Hexagonal TaNbCo3Cu3 from first principles

TaNbCo3Cu3 was built from TaNbCo6 (P-6m2; itself made from NbCo3 by substitution) by making a 1 + 1 superlattice of Co and Cu (0001) planes.

The geometry is from r2SCAN (our DFT code, 500 eV cutoff) under symmetry constraints. Single-point runs followed with LDA (VASP). Values from PBEsol (our DFT code) and the machine-learned potential SevenNet-0 follow a separate relaxation.

Computing times, on virtual CPUs of a shared Intel Xeon (Granite Rapids) server
Method | k-points | One run
r2SCAN (our DFT code) | 9×8×8 | 4 min on 1 CPU
r2SCAN (VASP) | 9×8×8 | not given
PBEsol (our DFT code) | 9×8×8 | 94 s on 1 CPU
LDA (VASP) | 9×8×8 | not given
r2SCAN+rVV10 (our DFT code) | 9×8×8 | 94 s on 1 CPU
SevenNet-0 | n/a | under 1 s on 1 CPU
One run is the wall time to compute the 8-atom cell from scratch, at fixed geometry with those k-points, plus any analysis of its bands, orbitals and charges, which differs between methods.

The properties listed below are for a state with no moment on Co. The density of states is a broadened average over interpolated bands, and can be 20% or more from the value at the Fermi level itself.

The crystal is hexagonal (P-6m2). Its primitive cell in JSON:
{"lattice_angstrom": [[0.0, 0.0, 4.2017], [5.2079, 0.0, 0.0], [-2.6039, 4.5101, 0.0]], "species": ["Cu", "Cu", "Cu", "Co", "Co", "Co", "Nb", "Ta"], "fractional": [[0.5, 0.6843, 0.8421], [0.5, 0.1579, 0.3157], [0.5, 0.1579, 0.8421], [0.0, 0.8389, 0.1611], [0.0, 0.3222, 0.1611], [0.0, 0.8389, 0.6778], [0.5, 0.6667, 0.3333], [0.0, 0.3333, 0.6667]]}

Formation energy (eV/atom): r2SCAN gives 0.059, PBEsol gives −0.056, SevenNet-0 gives −0.031
Volume per atom (Å³): r2SCAN gives 12.34, PBEsol gives 12.19, SevenNet-0 gives 12.51
Bulk modulus (GPa): SevenNet-0 gives 233
Density of states within 0.4 eV of E_F (states/eV per atom): r2SCAN gives 0.71, PBEsol gives 0.76, LDA gives 0.78

It has no band gap in r2SCAN.

At 0 K, SevenNet-0 finds no imaginary vibration in a supercell of 64 atoms. In r2SCAN it is unstable against its elements.